Relaxed structures: Hf3ZrCN3

In Hf3ZrCN3, a fraction x of the Zr atoms was replaced by Ti. Every composition used one cell of 16 atoms with 2 of these sites, and the atoms and the lattice relaxed.

Hf3ZrCN3 (Cm), relaxed in PBE:
{"group": "Cm", "cell": {"a": 5.623, "b": 3.242, "c": 10.764, "beta": 100.04}, "sites": [["C", "2a", 0.0003, 0, 0.0009], ["Hf", "2a", 0.1256, 0.5, 0.8767], ["Hf", "2a", 0.1261, 0, 0.3773], ["Hf", "2a", 0.3741, 0, 0.1232], ["N", "2a", 0.2501, 0, 0.7504], ["N", "2a", 0.2513, 0.5, 0.2536], ["N", "2a", 0.4984, 0, 0.4951], ["Zr", "2a", 0.3741, 0.5, 0.6229]]}

Hf3TiCN3 (Cm), relaxed in PBE:
{"group": "Cm", "cell": {"a": 5.547, "b": 3.199, "c": 10.508, "beta": 100.14}, "sites": [["C", "2a", 0.001, 0, 0.0031], ["Hf", "2a", 0.1258, 0.5, 0.8769], ["Hf", "2a", 0.3713, 0.5, 0.6142], ["Hf", "2a", 0.3773, 0, 0.1323], ["N", "2a", 0.2475, 0, 0.7426], ["N", "2a", 0.2536, 0.5, 0.261], ["N", "2a", 0.4975, 0, 0.4926], ["Ti", "2a", 0.1259, 0, 0.3773]]}
